Relaxed structures: InGaSbBi

One point defect at a time was put into InGaSbBi: In vacancy; Sb vacancy. The perfect cell has 28 atoms. Its lattice was held, and the atoms relaxed.

A neutral In vacancy in InGaSbBi (R3m), 28-atom cell, relaxed in PBEsol (VASP):
{"group": "R3", "cell": {"a": 11.978, "c": 22.417}, "sites": [["Bi", "3a", 0, 0, 0.6919], ["Bi", "9b", 0.0513, 0.8119, 0.3577], ["Bi", "9b", 0.1824, 0.0321, 0.0295], ["Ga", "3a", 0, 0, 0.5685], ["Ga", "9b", 0.0435, 0.8155, 0.2334], ["Ga", "9b", 0.1443, 0.4316, 0.5734], ["In", "9b", 0.0666, 0.8129, 0.7384], ["In", "9b", 0.1348, 0.415, 0.0752], ["Sb", "3a", 0, 0, 0.185], ["Sb", "9b", 0.0473, 0.8087, 0.8661], ["Sb", "9b", 0.1405, 0.4258, 0.2028]]}

A neutral Sb vacancy in InGaSbBi (R3m), 28-atom cell, relaxed in PBEsol (VASP):
{"group": "R3", "cell": {"a": 11.978, "c": 22.417}, "sites": [["Bi", "3a", 0, 0, 0.5427], ["Bi", "9b", 0.0508, 0.808, 0.2081], ["Bi", "9b", 0.1815, 0.0313, 0.8813], ["Ga", "3a", 0, 0, 0.4199], ["Ga", "9b", 0.048, 0.8061, 0.0842], ["Ga", "9b", 0.1426, 0.4342, 0.4257], ["In", "3a", 0, 0, 0.0638], ["In", "9b", 0.0704, 0.8172, 0.5914], ["In", "9b", 0.1354, 0.4179, 0.9262], ["Sb", "9b", 0.0422, 0.8079, 0.718], ["Sb", "9b", 0.1391, 0.4295, 0.0538]]}
